Relaxed structures: Li2PbNb2O7

In Li2PbNb2O7, every Nb atom was replaced by Sb or Ta. Each began in the structure of Li2PbNb2O7, and the atoms and the lattice relaxed within its symmetry.

Li2PbSb2O7 (I4/mmm), relaxed in PBE:
{"group": "I4/mmm", "cell": {"a": 4.006, "c": 18.521}, "sites": [["Li", "4d", 0, 0.5, 0.25], ["O", "2b", 0, 0, 0.5], ["O", "4e", 0, 0, 0.2835], ["O", "8g", 0, 0.5, 0.1018], ["Pb", "2a", 0, 0, 0], ["Sb", "4e", 0, 0, 0.3872]]}

Li2PbTa2O7 (I4/mmm), relaxed in PBE:
{"group": "I4/mmm", "cell": {"a": 3.987, "c": 18.53}, "sites": [["Li", "4d", 0, 0.5, 0.25], ["O", "2b", 0, 0, 0.5], ["O", "4e", 0, 0, 0.2826], ["O", "8g", 0, 0.5, 0.1071], ["Pb", "2a", 0, 0, 0], ["Ta", "4e", 0, 0, 0.3842]]}
